Monoclinic CoNi3F4Br4 from first principles

This crystal was modelled from CoFCl (P21/m) by replacing Cl by Br, then replacing 75% of the Co by Ni in an ordered pattern.

Structure relaxed by r2SCAN+rVV10 in our DFT code. Also run on that structure: the hybrid HSE06 (our DFT code). Relaxed separately: rVV10 (our DFT code).

Computing times, on virtual CPUs of a shared Intel Xeon server
Method | k-points | One run
r2SCAN+rVV10 (our DFT code) | 4×4×4 | 3.6 min on 2 CPUs
rVV10 (our DFT code) | 4×4×4 | 3.5 min on 1 CPU
r2SCAN (our DFT code) | 4×4×4 | 3.8 min on 1 CPU
HISS (our DFT code) | 3×3×2 | 4.1 min on 2 CPUs
HSE06 (our DFT code) | 3×3×2 | 3.8 min on 2 CPUs
PBEsol+DMFT (w2dynamics) | 6×6×6 | not given
One run is the wall time to compute the 12-atom cell from scratch, at fixed geometry with those k-points, plus any analysis of its bands, orbitals and charges, which differs between methods. DMFT's k-points and times are for primitive cells, which can have fewer atoms, and one run covers its bands and all the iterations of its loop.

The formation energy's elemental references include the Br2 molecule. Bulk CoNi3F4Br4 was computed with parallel spins. At its relaxed geometry under rVV10, the lower of two antiparallel starts ends about 15 meV per magnetic atom lower, so the moment, gap and stability given are not the ground state's.

Method | Band gap (eV) | Formation energy (eV/atom) | Spin moment per atom (μB) | Volume per atom (Å³)
r2SCAN+rVV10 | 1.70 | −1.487 | 0.75 | 18.14
HSE06 | 3.38 | n/a | 0.75 | n/a
rVV10 | 0.68 | −1.179 | 0.75 | 18.63

In r2SCAN+rVV10 the conduction edge is mainly Ni d. Local-orbital LDA in the program CP2K has no result, as it didn't converge within the allowed steps. Dynamical mean-field theory (PBEsol+DMFT in w2dynamics; U = 8.1 eV and J = 0.88 eV on Co d; U = 8.9 eV and J = 0.93 eV on Ni d; a static U of 3 eV on Br p and 12 eV on F p) describes the paramagnet at 600 K. Such results depend on U and J, and a gap is typically 0.6 eV off. The paramagnet is an insulator, whose states are 50% Ni and Co d just below the gap and 94% just above. It has a gap of about 5.0 eV and unscreened d moments of up to 2.9 μB.

At 0 K, r2SCAN+rVV10 finds no imaginary vibration at the zone centre, though rVV10 finds almost no stiffness against one strain.

{"space_group": "Cm (No. 8)", "abc_angstrom": [11.24, 6.825, 6.761], "angles": [90, 122.93, 90], "sites": [["F", "4b", 0.1327, 0.2463, 0.6533], ["F", "2a", 0.6198, 0, 0.3496], ["F", "2a", 0.1174, 0, 0.3418], ["Br", "4b", 0.3259, 0.2514, 0.228], ["Br", "2a", 0.9223, 0, 0.7667], ["Br", "2a", 0.4203, 0, 0.7761], ["Ni", "4b", 0.2439, 0.2489, 0.5028], ["Ni", "2a", 0.0057, 0, 0.4916], ["Co", "2a", 0.5097, 0, 0.5058]]}